Relaxed structures: Cu2CdGeS4

In Cu2CdGeS4, every Ge atom was replaced by Ti or Pb. Each began in the structure of Cu2CdGeS4, and the atoms and the lattice relaxed within its symmetry.

Cu2CdGeS4 (I-42m), relaxed in LDA (CP2K):
{"group": "I-42m", "cell": {"a": 5.404, "c": 10.348}, "sites": [["Cd", "2a", 0, 0, 0], ["Cu", "4d", 0, 0.5, 0.25], ["Ge", "2b", 0, 0, 0.5], ["S", "8i", 0.2275, 0.2275, 0.6357]]}

Cu2CdTiS4 (I-42m), relaxed in r2SCAN (our DFT code):
{"group": "I-42m", "cell": {"a": 5.504, "c": 10.602}, "sites": [["Cd", "2a", 0, 0, 0], ["Cu", "4d", 0, 0.5, 0.25], ["S", "8i", 0.2306, 0.2306, 0.6343], ["Ti", "2b", 0, 0, 0.5]]}

Cu2CdPbS4 (I-42m), relaxed in PBEsol (our DFT code):
{"group": "I-42m", "cell": {"a": 5.581, "c": 11.046}, "sites": [["Cd", "2a", 0, 0, 0], ["Cu", "4d", 0, 0.5, 0.25], ["Pb", "2b", 0, 0, 0.5], ["S", "8i", 0.2441, 0.2441, 0.1474]]}

Cu2CdPbS4 (I-42m), relaxed in HSE06 (our DFT code):
{"group": "I-42m", "cell": {"a": 5.662, "c": 11.068}, "sites": [["Cd", "2a", 0, 0, 0], ["Cu", "4d", 0, 0.5, 0.25], ["Pb", "2b", 0, 0, 0.5], ["S", "8i", 0.2483, 0.2483, 0.6408]]}

Cu2CdPbS4 (I-42m), relaxed in LDA (CP2K):
{"group": "I-42m", "cell": {"a": 5.526, "c": 10.929}, "sites": [["Cd", "2a", 0, 0, 0], ["Cu", "4d", 0, 0.5, 0.25], ["Pb", "2b", 0, 0, 0.5], ["S", "8i", 0.2485, 0.2485, 0.1462]]}

Cu2CdPbS4 (I-42m), held on the lattice of Cu2CdGeS4, relaxed in r2SCAN (our DFT code):
{"group": "I-42m", "cell": {"a": 5.496, "c": 10.471}, "sites": [["Cd", "2a", 0, 0, 0], ["Cu", "4d", 0, 0.5, 0.25], ["Pb", "2b", 0, 0, 0.5], ["S", "8i", 0.2468, 0.2468, 0.1471]]}

Cu2CdPbS4 (I-42m), held on the lattice of Cu2CdGeS4, relaxed in PBEsol (our DFT code):
{"group": "I-42m", "cell": {"a": 5.446, "c": 10.433}, "sites": [["Cd", "2a", 0, 0, 0], ["Cu", "4d", 0, 0.5, 0.25], ["Pb", "2b", 0, 0, 0.5], ["S", "8i", 0.2449, 0.2449, 0.1482]]}

Cu2CdPbS4 (I-42m), held on the lattice of Cu2CdGeS4, relaxed in HSE06 (our DFT code):
{"group": "I-42m", "cell": {"a": 5.519, "c": 10.561}, "sites": [["Cd", "2a", 0, 0, 0], ["Cu", "4d", 0, 0.5, 0.25], ["Pb", "2b", 0, 0, 0.5], ["S", "8i", 0.2496, 0.2496, 0.6432]]}
